Relaxed structures: PdIn

Biaxial strain was applied to PdIn in the (111) plane. Positive strain is tensile. The atoms and the rest of the lattice relaxed, so that the only stress is the imposed one.

PdIn (Pm-3m), relaxed in LAK (VASP):
{"group": "Pm-3m", "cell": {"a": 3.348}, "sites": [["In", "1b", 0.5, 0.5, 0.5], ["Pd", "1a", 0, 0, 0]]}

PdIn (Pm-3m), relaxed in vdW-DF-cx (SIESTA):
{"group": "Pm-3m", "cell": {"a": 3.269}, "sites": [["In", "1b", 0.5, 0.5, 0.5], ["Pd", "1a", 0, 0, 0]]}

PdIn (Pm-3m), -3% biaxial strain in the (111) plane, relaxed in r2SCAN (VASP):
{"group": "R-3m", "cell": {"a": 4.488, "c": 5.872}, "sites": [["In", "3b", 0, 0, 0.5], ["Pd", "3a", 0, 0, 0]]}

PdIn (Pm-3m), -3% biaxial strain in the (111) plane, relaxed in PBEsol (GPAW):
{"group": "R-3m", "cell": {"a": 4.45, "c": 5.828}, "sites": [["In", "3b", 0, 0, 0.5], ["Pd", "3a", 0, 0, 0]]}

PdIn (Pm-3m), -3% biaxial strain in the (111) plane, relaxed in LAK (VASP):
{"group": "R-3m", "cell": {"a": 4.593, "c": 5.993}, "sites": [["In", "3b", 0, 0, 0.5], ["Pd", "3a", 0, 0, 0]]}

PdIn (Pm-3m), -3% biaxial strain in the (111) plane, relaxed in HSE06 (VASP):
{"group": "R-3m", "cell": {"a": 4.489, "c": 5.868}, "sites": [["In", "3b", 0, 0, 0.5], ["Pd", "3a", 0, 0, 0]]}

PdIn (Pm-3m), -3% biaxial strain in the (111) plane, relaxed in vdW-DF-cx (SIESTA):
{"group": "R-3m", "cell": {"a": 4.485, "c": 5.871}, "sites": [["In", "3b", 0, 0, 0.5], ["Pd", "3a", 0, 0, 0]]}

PdIn (Pm-3m), -1.5% biaxial strain in the (111) plane, relaxed in r2SCAN (VASP):
{"group": "R-3m", "cell": {"a": 4.558, "c": 5.749}, "sites": [["In", "3b", 0, 0, 0.5], ["Pd", "3a", 0, 0, 0]]}

PdIn (Pm-3m), -1.5% biaxial strain in the (111) plane, relaxed in PBEsol (GPAW):
{"group": "R-3m", "cell": {"a": 4.519, "c": 5.7}, "sites": [["In", "3b", 0, 0, 0.5], ["Pd", "3a", 0, 0, 0]]}

PdIn (Pm-3m), -1.5% biaxial strain in the (111) plane, relaxed in LAK (VASP):
{"group": "R-3m", "cell": {"a": 4.664, "c": 5.877}, "sites": [["In", "3b", 0, 0, 0.5], ["Pd", "3a", 0, 0, 0]]}

PdIn (Pm-3m), -1.5% biaxial strain in the (111) plane, relaxed in HSE06 (VASP):
{"group": "R-3m", "cell": {"a": 4.559, "c": 5.781}, "sites": [["In", "3b", 0, 0, 0.5], ["Pd", "3a", 0, 0, 0]]}

PdIn (Pm-3m), -1.5% biaxial strain in the (111) plane, relaxed in vdW-DF-cx (SIESTA):
{"group": "R-3m", "cell": {"a": 4.554, "c": 5.747}, "sites": [["In", "3b", 0, 0, 0.5], ["Pd", "3a", 0, 0, 0]]}

PdIn (Pm-3m), +1.5% biaxial strain in the (111) plane, relaxed in r2SCAN (VASP):
{"group": "R-3m", "cell": {"a": 4.697, "c": 5.592}, "sites": [["In", "3b", 0, 0, 0.5], ["Pd", "3a", 0, 0, 0]]}

PdIn (Pm-3m), +1.5% biaxial strain in the (111) plane, relaxed in PBEsol (GPAW):
{"group": "R-3m", "cell": {"a": 4.657, "c": 5.545}, "sites": [["In", "3b", 0, 0, 0.5], ["Pd", "3a", 0, 0, 0]]}

PdIn (Pm-3m), +1.5% biaxial strain in the (111) plane, relaxed in LAK (VASP):
{"group": "R-3m", "cell": {"a": 4.806, "c": 5.725}, "sites": [["In", "3b", 0, 0, 0.5], ["Pd", "3a", 0, 0, 0]]}

PdIn (Pm-3m), +1.5% biaxial strain in the (111) plane, relaxed in HSE06 (VASP):
{"group": "R-3m", "cell": {"a": 4.697, "c": 5.59}, "sites": [["In", "3b", 0, 0, 0.5], ["Pd", "3a", 0, 0, 0]]}

PdIn (Pm-3m), +1.5% biaxial strain in the (111) plane, relaxed in vdW-DF-cx (SIESTA):
{"group": "R-3m", "cell": {"a": 4.693, "c": 5.59}, "sites": [["In", "3b", 0, 0, 0.5], ["Pd", "3a", 0, 0, 0]]}

PdIn (Pm-3m), +3% biaxial strain in the (111) plane, relaxed in r2SCAN (VASP):
{"group": "R-3m", "cell": {"a": 4.766, "c": 5.541}, "sites": [["In", "3b", 0, 0, 0.5], ["Pd", "3a", 0, 0, 0]]}

PdIn (Pm-3m), +3% biaxial strain in the (111) plane, relaxed in PBEsol (GPAW):
{"group": "R-3m", "cell": {"a": 4.725, "c": 5.494}, "sites": [["In", "3b", 0, 0, 0.5], ["Pd", "3a", 0, 0, 0]]}

PdIn (Pm-3m), +3% biaxial strain in the (111) plane, relaxed in LAK (VASP):
{"group": "R-3m", "cell": {"a": 4.877, "c": 5.679}, "sites": [["In", "3b", 0, 0, 0.5], ["Pd", "3a", 0, 0, 0]]}

PdIn (Pm-3m), +3% biaxial strain in the (111) plane, relaxed in HSE06 (VASP):
{"group": "R-3m", "cell": {"a": 4.767, "c": 5.542}, "sites": [["In", "3b", 0, 0, 0.5], ["Pd", "3a", 0, 0, 0]]}

PdIn (Pm-3m), +3% biaxial strain in the (111) plane, relaxed in vdW-DF-cx (SIESTA):
{"group": "R-3m", "cell": {"a": 4.762, "c": 5.541}, "sites": [["In", "3b", 0, 0, 0.5], ["Pd", "3a", 0, 0, 0]]}

PdIn (Pm-3m), +3% biaxial strain in the (111) plane, other dimensions held, relaxed in r2SCAN (VASP):
{"group": "R-3m", "cell": {"a": 4.766, "c": 5.667}, "sites": [["In", "3b", 0, 0, 0.5], ["Pd", "3a", 0, 0, 0]]}

PdIn (Pm-3m), +3% biaxial strain in the (111) plane, other dimensions held, relaxed in PBEsol (GPAW):
{"group": "R-3m", "cell": {"a": 4.725, "c": 5.619}, "sites": [["In", "3b", 0, 0, 0.5], ["Pd", "3a", 0, 0, 0]]}

PdIn (Pm-3m), +3% biaxial strain in the (111) plane, other dimensions held, relaxed in LAK (VASP):
{"group": "R-3m", "cell": {"a": 4.877, "c": 5.8}, "sites": [["In", "3b", 0, 0, 0.5], ["Pd", "3a", 0, 0, 0]]}

PdIn (Pm-3m), +3% biaxial strain in the (111) plane, other dimensions held, relaxed in HSE06 (VASP):
{"group": "R-3m", "cell": {"a": 4.767, "c": 5.668}, "sites": [["In", "3b", 0, 0, 0.5], ["Pd", "3a", 0, 0, 0]]}

PdIn (Pm-3m), +3% biaxial strain in the (111) plane, other dimensions held, relaxed in vdW-DF-cx (SIESTA):
{"group": "R-3m", "cell": {"a": 4.762, "c": 5.663}, "sites": [["In", "3b", 0, 0, 0.5], ["Pd", "3a", 0, 0, 0]]}
